Relaxed structures: WMoO4

One point defect at a time was put into strained WMoO4: O vacancy (next to 3 Mo); Mo vacancy; W vacancy. The perfect cell has 24 atoms. Its lattice was held, and the atoms relaxed.

A neutral O vacancy (next to 3 Mo) in WMoO4 (P-6m2), under +2% of biaxial strain in the (0001) plane, 24-atom cell, relaxed in rev-vdW-DF2 (VASP):
{"group": "P3m1", "cell": {"a": 5.763, "c": 9.927}, "sites": [["Mo", "1b", "1/3", "2/3", 0.9995], ["Mo", "3d", 0.3359, 0.168, 0.9983], ["O", "1a", 0, 0, 0.1162], ["O", "1b", "1/3", "2/3", 0.3778], ["O", "1b", "1/3", "2/3", 0.6245], ["O", "3d", 0.0013, 0.5006, 0.8779], ["O", "3d", 0.0021, 0.5011, 0.1215], ["O", "3d", 0.3324, 0.1662, 0.6246], ["O", "3d", 0.3336, 0.1668, 0.3777], ["W", "1a", 0, 0, 0.5005], ["W", "3d", 0.0001, 0.5001, 0.5011]]}

A neutral Mo vacancy in WMoO4 (P-6m2), under +2% of biaxial strain in the (0001) plane, 24-atom cell, spin-polarized, relaxed in rev-vdW-DF2 (VASP):
{"group": "P-6m2", "cell": {"a": 5.763, "c": 9.927}, "sites": [["Mo", "3j", 0.3561, 0.178, 0], ["O", "2g", 0, 0, 0.1167], ["O", "2h", "1/3", "2/3", 0.377], ["O", "6n", 0.3331, 0.1666, 0.3772], ["O", "6n", 0.5163, 0.0326, 0.1202], ["W", "1b", 0, 0, 0.5], ["W", "3k", 0.0001, 0.5001, 0.5]]}

A neutral W vacancy in WMoO4 (P-6m2), under +2% of biaxial strain in the (0001) plane, 24-atom cell, relaxed in rev-vdW-DF2 (VASP):
{"group": "P-6m2", "cell": {"a": 5.763, "c": 9.927}, "sites": [["Mo", "1a", 0, 0, 0], ["Mo", "3j", 0.5001, 0.0002, 0], ["O", "2g", 0, 0, 0.3831], ["O", "2i", "2/3", "1/3", 0.1217], ["O", "6n", 0.0289, 0.5145, 0.379], ["O", "6n", 0.1665, 0.333, 0.1215], ["W", "3k", 0.1781, 0.3563, 0.5]]}
